Relaxed structures: ScN

One point defect at a time was put into ScN: N vacancy; Sc vacancy; C interstitial. The perfect cell has 54 atoms. Its lattice was held, and the atoms relaxed.

A neutral N vacancy in ScN (Fm-3m), 54-atom cell, relaxed in PBE (Quantum ESPRESSO):
{"group": "Fm-3m", "cell": {"a": 13.53}, "sites": [["N", "24e", 0, 0, 0.3328], ["N", "32f", 0.1665, 0.1665, 0.3335], ["N", "48h", 0, 0.1659, 0.1659], ["Sc", "4b", 0, 0, 0.5], ["Sc", "24e", 0, 0, 0.1729], ["Sc", "32f", 0.1666, 0.1666, 0.1666], ["Sc", "48i", 0, 0.167, 0.333]]}

A neutral Sc vacancy in ScN (Fm-3m), 54-atom cell, spin-polarized, relaxed in PBE (Quantum ESPRESSO):
{"group": "Fm-3m", "cell": {"a": 13.53}, "sites": [["N", "4a", 0, 0, 0], ["N", "24e", 0, 0, 0.3231], ["N", "32f", 0.1663, 0.1663, 0.3337], ["N", "48h", 0, 0.1666, 0.1666], ["Sc", "24e", 0, 0, 0.167], ["Sc", "32f", 0.1664, 0.1664, 0.1664], ["Sc", "48i", 0, 0.1639, 0.3361]]}

A neutral C interstitial in ScN (Fm-3m), 54-atom cell, spin-polarized, relaxed in PBE (Quantum ESPRESSO):
{"group": "I4mm", "cell": {"a": 9.567, "c": 13.53}, "sites": [["C", "2a", 0, 0, 0.2876], ["N", "2a", 0, 0, 0.3766], ["N", "2a", 0, 0, 0.6734], ["N", "2a", 0, 0, 0.989], ["N", "8c", 0.1675, 0.1675, 0.5016], ["N", "8c", 0.1677, 0.1677, 0.1619], ["N", "8c", 0.1685, 0.1685, 0.8317], ["N", "8d", 0, 0.3311, 0.3322], ["N", "8d", 0, 0.334, 0.9978], ["N", "8d", 0, 0.3341, 0.6663], ["Sc", "2a", 0, 0, 0.1406], ["Sc", "2a", 0, 0, 0.5217], ["Sc", "2a", 0, 0, 0.8317], ["Sc", "8c", 0.1691, 0.1691, 0.6671], ["Sc", "8c", 0.1691, 0.1691, 0.9968], ["Sc", "8c", 0.1728, 0.1728, 0.3325], ["Sc", "8d", 0, 0.3325, 0.1646], ["Sc", "8d", 0, 0.3333, 0.4998], ["Sc", "8d", 0, 0.3352, 0.8319]]}
